La4Cd2Zn2SbP3O4 (Fmm2)

This crystal was modelled from La2CdZnAs2O2 (P-4m2) by replacing As by Sb, then replacing 75% of the Sb by P in an ordered pattern.

PBEsol: plane-wave DFT (VASP), gave the structure
HSE06: hybrid DFT (VASP), at the PBEsol geometry
MACE-MPA-0: machine-learned potential, relaxed for itself
r2SCAN: meta-GGA DFT (VASP), at the PBEsol geometry

Computing times, on virtual CPUs of a shared Intel Xeon server
Method | k-points | One run
PBEsol (VASP) | 5×5×5 | 3.8 min on 8 CPUs
r2SCAN (VASP) | 5×5×5 | 4.9 min on 16 CPUs
HSE06 (VASP) | 3×3×3 | 12 min on 16 CPUs
MACE-MPA-0 | n/a | under 1 s on 1 CPU
One run is the wall time to compute the 16-atom cell from scratch, at fixed geometry with those k-points, plus any analysis of its bands, orbitals and charges, which differs between methods.

Spin-orbit coupling is left out of the properties listed below, though the crystal holds Sb. The formation energy's elemental references include orthorhombic P.

data_La4Cd2Zn2SbP3O4
_symmetry_space_group_name_H-M 'Fmm2'
_symmetry_Int_Tables_number 42
_cell_length_a 8.238
_cell_length_b 8.239
_cell_length_c 18.087
_cell_angle_alpha 90
_cell_angle_beta 90
_cell_angle_gamma 90
loop_
_atom_site_label
_atom_site_fract_x
_atom_site_fract_y
_atom_site_fract_z
O1 0.2507 0 0.0027
O2 0 0.2507 0.0028
Zn1 0.2423 0 0.2454
P1 0.25 0.25 0.1578
P2 0 0 0.3345
Sb1 0 0 0.8441
Cd1 0 0.2449 0.2447
La1 0.25 0.25 0.4384
La2 0 0 0.5695
La3 0 0 0.0683

La has 4 O at 2.37 to 2.38 Å.

Band gap (eV): PBEsol gives 0.67, HSE06 gives 1.52, r2SCAN gives 1.06
Formation energy (eV/atom): PBEsol gives −1.831, MACE-MPA-0 gives −1.870
Volume per atom (Å³): PBEsol gives 19.18, MACE-MPA-0 gives 19.90
Bulk modulus (GPa): MACE-MPA-0 gives 70

In PBEsol the gap is direct in this ordered cell; the valence edge is mainly P p and Sb p.

At 0 K, MACE-MPA-0 finds no imaginary vibration in a supercell of 64 atoms. Its PBEsol energy of mixing from La2CdZnSb2O2 and La2CdZnP2O2 in the P-4m2 structure is +13 meV/atom.